Relaxed structures: InS

In InS, every In atom was replaced by Al or Ga. Each began in the structure of InS, and the atoms and the lattice relaxed within its symmetry.

AlS (Pnnm), relaxed in r2SCAN:
{"group": "Pnnm", "cell": {"a": 5.538, "b": 9.232, "c": 3.628}, "sites": [["Al", "4g", 0.0867, 0.1302, 0], ["S", "4g", 0.1686, 0.6708, 0]]}

GaS (Pnnm), relaxed in r2SCAN:
{"group": "Pnnm", "cell": {"a": 5.476, "b": 9.135, "c": 3.653}, "sites": [["Ga", "4g", 0.079, 0.1258, 0], ["S", "4g", 0.1693, 0.6665, 0]]}

GaS (Pnnm), relaxed in PBEsol:
{"group": "Pnnm", "cell": {"a": 5.216, "b": 9.287, "c": 3.632}, "sites": [["Ga", "4g", 0.0854, 0.1235, 0], ["S", "4g", 0.146, 0.6626, 0]]}
